Monoclinic SrCa3SiGeO8 from first principles

This crystal was modelled from Sr2GeO4 (Fddd) by replacing 50% of the Ge by Si in an ordered pattern, then replacing 75% of the Sr by Ca in an ordered pattern.

Method
Structure relaxed by HSE06 in our DFT code. Relaxed separately: r2SCAN (our DFT code) and the machine-learned potential MACE-MPA-0.

Computing times, on virtual CPUs of a shared AMD EPYC server
Method | k-points | One run
HSE06 (our DFT code) | 3×3×3 | 85 s on 1 CPU
r2SCAN (our DFT code) | 5×5×5 | 1.9 min on 1 CPU
r2SCAN+D3(BJ) (our DFT code) | 5×5×5 | 76 s on 1 CPU
HISS (our DFT code) | 3×3×3 | 97 s on 1 CPU
HSE06+BSE (VASP) | 4×4×4 | not given
MACE-MPA-0 | n/a | under 1 s on 1 CPU
One run is the wall time to compute the 14-atom cell from scratch, at fixed geometry with those k-points, plus any analysis of its bands, orbitals and charges, which differs between methods. Semilocal runs correct the energies, forces and stresses of HSE06 (our DFT code) and HISS (our DFT code) for a coarse k-mesh, and a single run's time leaves them out. The time of a method with +BSE in its name includes its semilocal bands and screening, but not the run whose gap it borrows.

The HSE06 k-mesh is coarse, which can put its gap about 0.05 eV off.

Structure
data_SrCa3SiGeO8
_symmetry_space_group_name_H-M 'C2'
_symmetry_Int_Tables_number 5
_cell_length_a 6.301
_cell_length_b 10.078
_cell_length_c 6.954
_cell_angle_alpha 90
_cell_angle_beta 116.84
_cell_angle_gamma 90
loop_
_atom_site_label
_atom_site_fract_x
_atom_site_fract_y
_atom_site_fract_z
O1 0.2324 0.3905 0.1487
O2 0.2264 0.3467 0.6351
O3 0.3929 0.1134 0.1282
O4 0.0688 0.1451 0.353
Si1 0 0.2473 0.5
Ge1 0 0.5013 0
Sr1 0 0.5671 0.5
Ca1 0 0.1918 0
Ca2 0 0.9394 0.5
Ca3 0 0.8117 0

Stability
At 0 K, HSE06 finds no imaginary vibration at the zone centre. Its HSE06 energy of mixing from Sr4SiGeO8 and Ca4SiGeO8 in the F222 structure is +4 meV/atom.

Properties
Property | Method and value
Band gap (eV) | HSE06 gives 5.55, r2SCAN gives 4.50
Formation energy (eV/atom) | HSE06 gives −2.863, r2SCAN gives −3.021, MACE-MPA-0 gives −2.944
Volume per atom (Å³) | HSE06 gives 14.07, r2SCAN gives 14.00, MACE-MPA-0 gives 14.56
Bulk modulus (GPa) | MACE-MPA-0 gives 89

In HSE06 the gap is indirect. Excitons were added by the Bethe-Salpeter equation (HSE06+BSE, in VASP), on PBEsol bands moved rigidly to the gap of HSE06. The equation's k-mesh and limited bands can put its refractive index 5% off, or 10% near the absorption edge. HSE06's gap is often 1 to 3 eV too narrow in a wide-gap crystal, and about 1 eV in a thin film, which puts the excitons too low by as much, and an index up to 15% too high. In HSE06+BSE, the mean refractive index at 589 nm is 1.84.